Relaxed structures: VSnSe4

In VSnSe4, every V atom was replaced by Zr, Nb or Ta. Each began in the structure of VSnSe4, and the atoms and the lattice relaxed within its symmetry.

ZrSnSe4 (P-3m1), held on the lattice of VSnSe4, relaxed in PBE+D3(BJ) (VASP):
{"group": "P-3m1", "cell": {"a": 3.65, "c": 11.637}, "sites": [["Se", "2d", "1/3", "2/3", 0.1395], ["Se", "2d", "1/3", "2/3", 0.6405], ["Sn", "1b", 0, 0, 0.5], ["Zr", "1a", 0, 0, 0]]}
